Relaxed structures: BN

In a sheet of BN, every N atom was replaced by P, As or Sb. Each began in the structure of BN, and the atoms and the in-plane lattice relaxed within its symmetry.

A sheet of BAs, relaxed in PBE (ABINIT):
2
Lattice="3.3833 0 0 -1.6917 2.93 0 0 0 13" pbc="T T F"
B 0 0 6.5
As 0 1.953 6.5

A sheet of BSb, relaxed in PBE (ABINIT):
2
Lattice="3.7277 0 0 -1.8638 3.2282 0 0 0 13" pbc="T T F"
B 0 0 6.5
Sb 0 2.152 6.5
